Relaxed structures: Y2PdGa7

In Y2PdGa7, one Ga atom in 28 (site 2 of 5) was replaced by Al or Cd. All runs used one cell of 40 atoms, in which the atoms and the lattice relaxed.

Y2PdGa7 (P-4m2), relaxed in HSE06:
{"group": "P-4m2", "cell": {"a": 4.188, "c": 10.713}, "sites": [["Ga", "1b", 0.5, 0.5, 0], ["Ga", "1c", 0.5, 0.5, 0.5], ["Ga", "1d", 0, 0, 0.5], ["Ga", "2g", 0, 0.5, 0.6414], ["Ga", "2g", 0, 0.5, 0.8674], ["Pd", "1a", 0, 0, 0], ["Y", "2g", 0, 0.5, 0.2431]]}

Al substituting for Ga (site 2 of 5) in Y2PdGa7 (P-4m2), 1 in 28, relaxed in r2SCAN:
{"group": "I-4m2", "cell": {"a": 8.345, "c": 21.334}, "sites": [["Al", "2d", 0, 0.5, 0.75], ["Ga", "2a", 0, 0, 0], ["Ga", "2b", 0, 0, 0.5], ["Ga", "2c", 0, 0.5, 0.25], ["Ga", "4e", 0, 0, 0.2514], ["Ga", "4f", 0, 0.5, 0.001], ["Ga", "8h", 0.2466, 0.2534, 0.75], ["Ga", "8i", 0, 0.249, 0.1808], ["Ga", "8i", 0, 0.2495, 0.0675], ["Ga", "8i", 0, 0.2501, 0.5656], ["Ga", "8i", 0, 0.2519, 0.6784], ["Pd", "8g", 0.2486, 0.2486, 0], ["Y", "8i", 0, 0.2498, 0.378], ["Y", "8i", 0, 0.2502, 0.8781]]}

Al substituting for Ga (site 2 of 5) in Y2PdGa7 (P-4m2), 1 in 28, relaxed in PBEsol:
{"group": "I-4m2", "cell": {"a": 8.268, "c": 21.304}, "sites": [["Al", "2d", 0, 0.5, 0.75], ["Ga", "2a", 0, 0, 0], ["Ga", "2b", 0, 0, 0.5], ["Ga", "2c", 0, 0.5, 0.25], ["Ga", "4e", 0, 0, 0.2488], ["Ga", "4f", 0, 0.5, 0.0008], ["Ga", "8h", 0.247, 0.253, 0.75], ["Ga", "8i", 0, 0.2492, 0.32], ["Ga", "8i", 0, 0.2496, 0.4326], ["Ga", "8i", 0, 0.25, 0.9341], ["Ga", "8i", 0, 0.2516, 0.822], ["Pd", "8g", 0.249, 0.249, 0.5], ["Y", "8i", 0, 0.2499, 0.1229], ["Y", "8i", 0, 0.2501, 0.6226]]}

Al substituting for Ga (site 2 of 5) in Y2PdGa7 (P-4m2), 1 in 28, relaxed in HSE06:
{"group": "I-4m2", "cell": {"a": 8.366, "c": 21.461}, "sites": [["Al", "2d", 0, 0.5, 0.75], ["Ga", "2a", 0, 0, 0], ["Ga", "2b", 0, 0, 0.5], ["Ga", "2c", 0, 0.5, 0.25], ["Ga", "4e", 0, 0, 0.2513], ["Ga", "4f", 0, 0.5, 0.0008], ["Ga", "8h", 0.2472, 0.2528, 0.75], ["Ga", "8i", 0, 0.2491, 0.18], ["Ga", "8i", 0, 0.2496, 0.067], ["Ga", "8i", 0, 0.25, 0.5655], ["Ga", "8i", 0, 0.2521, 0.6781], ["Pd", "8g", 0.2489, 0.2489, 0], ["Y", "8i", 0, 0.2498, 0.3784], ["Y", "8i", 0, 0.2501, 0.8785]]}

Cd substituting for Ga (site 2 of 5) in Y2PdGa7 (P-4m2), 1 in 28, relaxed in r2SCAN:
{"group": "I-4m2", "cell": {"a": 8.355, "c": 21.415}, "sites": [["Cd", "2d", 0, 0.5, 0.75], ["Ga", "2a", 0, 0, 0], ["Ga", "2b", 0, 0, 0.5], ["Ga", "2c", 0, 0.5, 0.25], ["Ga", "4e", 0, 0, 0.2503], ["Ga", "4f", 0, 0.5, 0.0008], ["Ga", "8h", 0.2488, 0.2512, 0.75], ["Ga", "8i", 0, 0.2438, 0.6774], ["Ga", "8i", 0, 0.2492, 0.0673], ["Ga", "8i", 0, 0.2499, 0.5652], ["Ga", "8i", 0, 0.25, 0.1802], ["Pd", "8g", 0.248, 0.248, 0], ["Y", "8i", 0, 0.2504, 0.8781], ["Y", "8i", 0, 0.2508, 0.3791]]}

Cd substituting for Ga (site 2 of 5) in Y2PdGa7 (P-4m2), 1 in 28, relaxed in PBEsol:
{"group": "I-4m2", "cell": {"a": 8.279, "c": 21.362}, "sites": [["Cd", "2d", 0, 0.5, 0.75], ["Ga", "2a", 0, 0, 0], ["Ga", "2b", 0, 0, 0.5], ["Ga", "2c", 0, 0.5, 0.25], ["Ga", "4e", 0, 0, 0.2502], ["Ga", "4f", 0, 0.5, 0.0008], ["Ga", "8h", 0.2491, 0.2509, 0.75], ["Ga", "8i", 0, 0.2443, 0.6771], ["Ga", "8i", 0, 0.2492, 0.0672], ["Ga", "8i", 0, 0.25, 0.1795], ["Ga", "8i", 0, 0.2502, 0.5655], ["Pd", "8g", 0.2484, 0.2484, 0], ["Y", "8i", 0, 0.2501, 0.8772], ["Y", "8i", 0, 0.251, 0.3779]]}

Cd substituting for Ga (site 2 of 5) in Y2PdGa7 (P-4m2), 1 in 28, relaxed in HSE06:
{"group": "I-4m2", "cell": {"a": 8.375, "c": 21.552}, "sites": [["Cd", "2d", 0, 0.5, 0.75], ["Ga", "2a", 0, 0, 0], ["Ga", "2b", 0, 0, 0.5], ["Ga", "2c", 0, 0.5, 0.25], ["Ga", "4e", 0, 0, 0.2503], ["Ga", "4f", 0, 0.5, 0.0007], ["Ga", "8h", 0.2491, 0.2509, 0.75], ["Ga", "8i", 0, 0.2442, 0.677], ["Ga", "8i", 0, 0.2493, 0.0669], ["Ga", "8i", 0, 0.2499, 0.5651], ["Ga", "8i", 0, 0.25, 0.1795], ["Pd", "8g", 0.2483, 0.2483, 0], ["Y", "8i", 0, 0.2503, 0.8786], ["Y", "8i", 0, 0.2506, 0.3794]]}
